Computed properties of HoLa2O4Cl (P4/mmm)

This crystal was derived from HoBi2O4Cl (P4/mmm) by replacing Bi by La.

The geometry is from PBEsol (our DFT code, 420 eV cutoff) under symmetry constraints. Values from the hybrid HSE06 (our DFT code) and the machine-learned potential SevenNet-0 follow a separate relaxation.

Computing times, on virtual CPUs of a shared AMD EPYC server
Method | k-points | One run
PBEsol (our DFT code) | 10×10×4 | 88 s on 2 CPUs
r2SCAN (VASP) | 10×10×4 | not given
SCAN+rVV10 (VASP) | 10×10×4 | not given
Hartree-Fock (our DFT code) | 4×4×2 | 3.9 min on 2 CPUs
HSE06 (our DFT code) | 10×10×4 | 5.7 min on 16 CPUs
SevenNet-0 | n/a | under 1 s on 1 CPU
One run is the wall time to compute the 8-atom cell from scratch, at fixed geometry with those k-points, plus any analysis of its bands, orbitals and charges, which differs between methods. Semilocal runs correct the energies, forces and stresses of Hartree-Fock (our DFT code) for a coarse k-mesh, and a single run's time leaves them out.

A machine-learned potential finds that this structure, once disturbed, distorts and gains at least 14 meV per atom. PBEsol: Without U the 4f levels lie too near the Fermi level. HSE06: An open 4f shell can settle in one of several states, which need not be the lowest. Bulk HoLa2O4Cl was computed with parallel spins. At its relaxed geometry under PBEsol, the lower of two antiparallel starts ends within 15 meV per magnetic atom, so the true order is left open.

{"space_group": "P4/mmm (No. 123)", "abc_angstrom": [3.954, 3.954, 9.048], "angles": [90, 90, 90], "sites": [["O", "4i", 0, 0.5, 0.1491], ["Cl", "1b", 0, 0, 0.5], ["Ho", "1a", 0, 0, 0], ["La", "2h", 0.5, 0.5, 0.2685]]}

Property | PBEsol | HSE06 | SevenNet-0
Band gap (eV) | 0.57 | 3.70 | n/a
Formation energy (eV/atom) | −3.258 | n/a | −3.331
Spin moment per atom (μB) | 0.50 | 0.50 | n/a
Volume per atom (Å³) | 17.68 | 18.42 | 18.77

In PBEsol the valence edge is mainly Ho f; the conduction edge is mainly Ho f. Hartree-Fock typically makes a semiconductor's gap 5.9 eV too wide. Hartree-Fock in our DFT code disagrees on the band gap, giving 10.49 eV.

At 0 K, SevenNet-0 finds almost no stiffness against one strain.